Relaxed structures: Rb2K4SbBi

In Rb2K4SbBi, one Rb atom in 6 (next to 3 Bi and 6 K) was replaced by Cs or Ba. All runs used one cell of 24 atoms, in which the atoms and the lattice relaxed.

Rb2K4SbBi (P-6m2), relaxed in PBEsol (VASP):
{"group": "P-6m2", "cell": {"a": 6.254, "c": 10.712}, "sites": [["Bi", "1e", "2/3", "1/3", 0], ["K", "2h", "1/3", "2/3", 0.1721], ["K", "2i", "2/3", "1/3", 0.3322], ["Rb", "1a", 0, 0, 0], ["Rb", "1b", 0, 0, 0.5], ["Sb", "1d", "1/3", "2/3", 0.5]]}

Rb2K4SbBi (P-6m2), relaxed in AM05 (SIESTA):
{"group": "P-6m2", "cell": {"a": 6.276, "c": 10.725}, "sites": [["Bi", "1c", "1/3", "2/3", 0], ["K", "2h", "1/3", "2/3", 0.3319], ["K", "2i", "2/3", "1/3", 0.1726], ["Rb", "1a", 0, 0, 0], ["Rb", "1b", 0, 0, 0.5], ["Sb", "1f", "2/3", "1/3", 0.5]]}

Cs substituting for Rb (next to 3 Bi and 6 K) in Rb2K4SbBi (P-6m2), 1 in 6, relaxed in r2SCAN (VASP):
{"group": "P-62m", "cell": {"a": 11.021, "c": 10.776}, "sites": [["Bi", "3f", 0, 0.6589, 0], ["Cs", "1a", 0, 0, 0], ["K", "6i", 0, 0.3366, 0.1713], ["K", "6i", 0, 0.6664, 0.3326], ["Rb", "1b", 0, 0, 0.5], ["Rb", "2c", "1/3", "2/3", 0], ["Rb", "2d", "1/3", "2/3", 0.5], ["Sb", "3g", 0, 0.3326, 0.5]]}

Cs substituting for Rb (next to 3 Bi and 6 K) in Rb2K4SbBi (P-6m2), 1 in 6, relaxed in PBEsol (VASP):
{"group": "P-62m", "cell": {"a": 10.894, "c": 10.725}, "sites": [["Bi", "3f", 0, 0.6601, 0], ["Cs", "1a", 0, 0, 0], ["K", "6i", 0, 0.3368, 0.1732], ["K", "6i", 0, 0.667, 0.3322], ["Rb", "1b", 0, 0, 0.5], ["Rb", "2c", "1/3", "2/3", 0], ["Rb", "2d", "1/3", "2/3", 0.5], ["Sb", "3g", 0, 0.3326, 0.5]]}

Cs substituting for Rb (next to 3 Bi and 6 K) in Rb2K4SbBi (P-6m2), 1 in 6, relaxed in AM05 (SIESTA):
{"group": "P-62m", "cell": {"a": 10.929, "c": 10.721}, "sites": [["Bi", "3f", 0, 0.6602, 0], ["Cs", "1a", 0, 0, 0], ["K", "6i", 0, 0.3373, 0.173], ["K", "6i", 0, 0.6672, 0.3317], ["Rb", "1b", 0, 0, 0.5], ["Rb", "2c", "1/3", "2/3", 0], ["Rb", "2d", "1/3", "2/3", 0.5], ["Sb", "3g", 0, 0.3327, 0.5]]}

Ba substituting for Rb (next to 3 Bi and 6 K) in Rb2K4SbBi (P-6m2), 1 in 6, spin-polarized, relaxed in r2SCAN (VASP):
{"group": "P-62m", "cell": {"a": 10.887, "c": 10.932}, "sites": [["Ba", "1a", 0, 0, 0], ["Bi", "3f", 0, 0.6778, 0], ["K", "6i", 0, 0.3362, 0.1769], ["K", "6i", 0, 0.6758, 0.3346], ["Rb", "1b", 0, 0, 0.5], ["Rb", "2c", "1/3", "2/3", 0], ["Rb", "2d", "1/3", "2/3", 0.5], ["Sb", "3g", 0, 0.3367, 0.5]]}

Ba substituting for Rb (next to 3 Bi and 6 K) in Rb2K4SbBi (P-6m2), 1 in 6, spin-polarized, relaxed in PBEsol (VASP):
{"group": "P-62m", "cell": {"a": 10.771, "c": 10.85}, "sites": [["Ba", "1a", 0, 0, 0], ["Bi", "3f", 0, 0.6792, 0], ["K", "6i", 0, 0.336, 0.1775], ["K", "6i", 0, 0.675, 0.3338], ["Rb", "1b", 0, 0, 0.5], ["Rb", "2c", "1/3", "2/3", 0], ["Rb", "2d", "1/3", "2/3", 0.5], ["Sb", "3g", 0, 0.3362, 0.5]]}

Ba substituting for Rb (next to 3 Bi and 6 K) in Rb2K4SbBi (P-6m2), 1 in 6, spin-polarized, relaxed in AM05 (SIESTA) (doubtful):
{"group": "P-62m", "cell": {"a": 10.824, "c": 10.842}, "sites": [["Ba", "1a", 0, 0, 0], ["Bi", "3f", 0, 0.6804, 0], ["K", "6i", 0, 0.3379, 0.1782], ["K", "6i", 0, 0.6768, 0.3334], ["Rb", "1b", 0, 0, 0.5], ["Rb", "2c", "1/3", "2/3", 0], ["Rb", "2d", "1/3", "2/3", 0.5], ["Sb", "3g", 0, 0.3347, 0.5]]}
